Computed properties of Co4AlSiO8 (F-43m)

Co4AlSiO8 was derived from Ni2AlO4 (Fd-3m) by replacing Ni by Co, then replacing 50% of the Al by Si in an ordered pattern.

How was it computed?
Our DFT code relaxed the cell in PBE, with our DFT code's soft PAW datasets, plane waves to 420 eV, Gaussian smearing of 0.1 eV. That geometry also served for r2SCAN (VASP). A copy was also relaxed with the machine-learned potential MACE-MPA-0.

Computing times, on virtual CPUs of a shared Intel Xeon (Granite Rapids) server
Method | k-points | One run
PBE (our DFT code) | 6×6×6 | 1.7 min on 1 CPU
r2SCAN (VASP) | 6×6×6 | not given
HSE03 (our DFT code) | 4×4×4 | 61 s on 8 CPUs
MACE-MPA-0 | n/a | under 1 s on 1 CPU
One run is the wall time to compute the 14-atom cell from scratch, at fixed geometry with those k-points, plus any analysis of its bands, orbitals and charges, which differs between methods.

Bulk Co4AlSiO8 was computed with parallel spins. At its relaxed geometry under PBE, the lower of two antiparallel starts ends about 15 meV per magnetic atom higher, and no other order was tried.

Where are the atoms?
The crystal is cubic (F-43m). Its primitive cell in extended XYZ format, in Å:
14
Lattice="0 4.1076 4.1076 4.1076 0 4.1076 4.1076 4.1076 0" pbc="T T T"
O 3.022 5.194 5.194
O 3.022 3.022 3.022
O 5.134 7.189 5.134
O 5.134 5.134 7.189
O 5.194 5.194 3.022
O 5.194 3.022 5.194
O 7.189 5.134 5.134
O 7.189 7.189 7.189
Si 2.054 2.054 2.054
Al 0 0 0
Co 3.046 5.169 3.046
Co 3.046 3.046 5.169
Co 5.169 3.046 3.046
Co 5.169 5.169 5.169

What is known of its stability?
At 0 K, PBE finds a vibration that is very soft or unstable.

What does the calculation predict?
Property | Method and value
Formation energy (eV/atom) | PBE gives −1.516
Spin moment per atom (μB) | PBE gives 0.93, r2SCAN gives 0.93
Volume per atom (Å³) | PBE gives 9.90, MACE-MPA-0 gives 10.06
Bulk modulus (GPa) | MACE-MPA-0 gives 173

It has no band gap in PBE, and the states at the Fermi level are mainly Co d.